Crystal record: SrTa3C6 (R3m)

This crystal was built from SrNb3O6 (R3m; itself made from BaNb3O6 by substitution) by replacing O by C, then replacing Nb by Ta.

We optimised the atoms and lattice with plane-wave PBE, keeping the symmetry. For comparison we relaxed it with the machine-learned potential PET-MAD-S 1.6.

Computing times, on virtual CPUs of a shared Intel Xeon (Granite Rapids) server
Method | k-points | One run
PBE | 10×10×10 | 54 s on 1 CPU
PET-MAD-S 1.6 | n/a | under 1 s on 1 CPU
One run is the wall time to compute the 10-atom cell from scratch, at fixed geometry with those k-points, plus any analysis of its bands, orbitals and charges, which differs between methods.

The density of states is a broadened average over interpolated bands, and can be 20% or more from the value at the Fermi level itself. The formation energy's elemental references include diamond-cubic C.

The crystal is trigonal (R3m). Its primitive cell in POSCAR format:
SrTa3C6
1.0
0 0 3.3315
5.7175 3.301 1.1105
-5.7175 3.301 1.1105
C Sr Ta
6 1 3
Direct
0.4608 0.3766 0.2543
0.715 0.7457 0.1223
0.8373 0.8777 0.6234
0.8373 0.6234 0.8777
0.4608 0.2543 0.3766
0.715 0.1223 0.7457
0.1539 0 0
0.8538 0.5319 0.5319
0.3857 0.4681 0
0.3857 0 0.4681

At 0 K, PET-MAD-S 1.6 finds no imaginary vibration in a supercell of 20 atoms. In PBE it is unstable against its elements.

Formation energy (eV/atom): PBE gives 0.117, PET-MAD-S 1.6 gives −0.023
Volume per atom (Å³): PBE gives 12.58, PET-MAD-S 1.6 gives 12.42
Bulk modulus (GPa): PET-MAD-S 1.6 gives 175
Density of states within 0.4 eV of E_F (states/eV per atom): PBE gives 0.35

It has no band gap in PBE, and the states at the Fermi level are mainly Ta d.